Gd3FeO6 (Cmc21)

The starting structure is Materials Project mp-1189831.

Method
VASP relaxed the atoms and the lattice in PBE+U, with PBE PAW potentials (O, Fe_pv, Gd), a 520 eV cutoff, Gaussian smearing of 0.05 eV, U = 5.3 eV on Fe d, U = 6 eV on Gd f and 3×3×4 k-points along the computed cell's own vectors. The spins are collinear and spin–orbit coupling is left out, so no moment has an orbital part. An atom's moment is the part within a sphere round it, so the atoms' moments needn't add up to the cell's. In a test, such moments on V to Ni lay typically 0.2 to 0.4 μB from measured ordered moments. In a test, a search of spin orders like the one below ended with antiparallel spins for three in four known antiferromagnets, and with parallel ones for seven in eight ferromagnets.

Computing times, on virtual CPUs of a shared Intel Xeon server
Method | k-points | Work | Runs | Total CPU time
PBE+U (VASP) | 3×3×4 | 1 cell of 20 atoms, relaxed | 6 | 11 h
A total includes any relaxation, mostly from another method's geometry, and further runs for band edges, spin states, other properties or references, whose cells and meshes can differ.

The PBE+U formation energy is against the pure elements, each relaxed by the same method but with no U on Fe. It includes the fitted corrections of Wang et al. (2021) that the Materials Project uses: −0.687 eV for each O and −2.256 eV for each Fe. In a test on known compounds, such values lay typically 0.05 eV per atom from measured enthalpies, and over 0.18 in one case of ten. It doesn't show whether the crystal is stable against other compounds.

Structure
The crystal is orthorhombic (Cmc21). Its 20-atom cell in POSCAR format:
Gd3FeO6
1.0
4.5295 -5.6846 0
4.5295 5.6846 0
0 0 5.5566
O Fe Gd
12 2 6
Direct
0.1753 0.1452 0.2697
0.8548 0.8247 0.2697
0.8247 0.8548 0.7697
0.1452 0.1753 0.7697
0.6061 0.0801 0.2497
0.9199 0.3939 0.2497
0.3939 0.9199 0.7497
0.0801 0.6061 0.7497
0.5396 0.4604 0.2214
0.4604 0.5396 0.7214
0.2844 0.7156 0.2329
0.7156 0.2844 0.7329
0.3082 0.6918 0.5724
0.6918 0.3082 0.0724
0.5875 0.7995 0.041
0.2005 0.4125 0.041
0.4125 0.2005 0.541
0.7995 0.5875 0.541
0.1028 0.8972 0.9965
0.8972 0.1028 0.4965

Spin moments in μB, in the same order of atoms:
PBE+U: −0.01 −0.01 −0.01 −0.01 −0.16 −0.16 −0.16 −0.16 −0.17 −0.17 −0.12 −0.12 −4.17 −4.17 6.83 6.83 6.83 6.83 −6.85 −6.85

Results
Property | Method and value
Net spin moment of the 20-atom cell | PBE+U gives 4.00 μB
Formation energy | PBE+U gives −3.334 eV/atom
Volume | PBE+U gives 14.31 Å³ per atom

In PBE+U the state given has antiparallel spins that don't cancel, and a gap at the computed k-points. Its spins started with sizes of 5 μB on Fe and 7 μB on Gd. The crystal was first relaxed from a start with parallel spins, and two other patterns of signs were then tried at that geometry. The lower lay 3 meV per atom of Fe or Gd below the first state, so it was relaxed in its turn and is the one given. The first had parallel spins, with a net moment of 52.00 μB for this cell. So small a difference leaves the true order open. The relaxation kept the symmetry of the atoms and their starting spins. Any distortions of under 0.02 Å were then averaged out.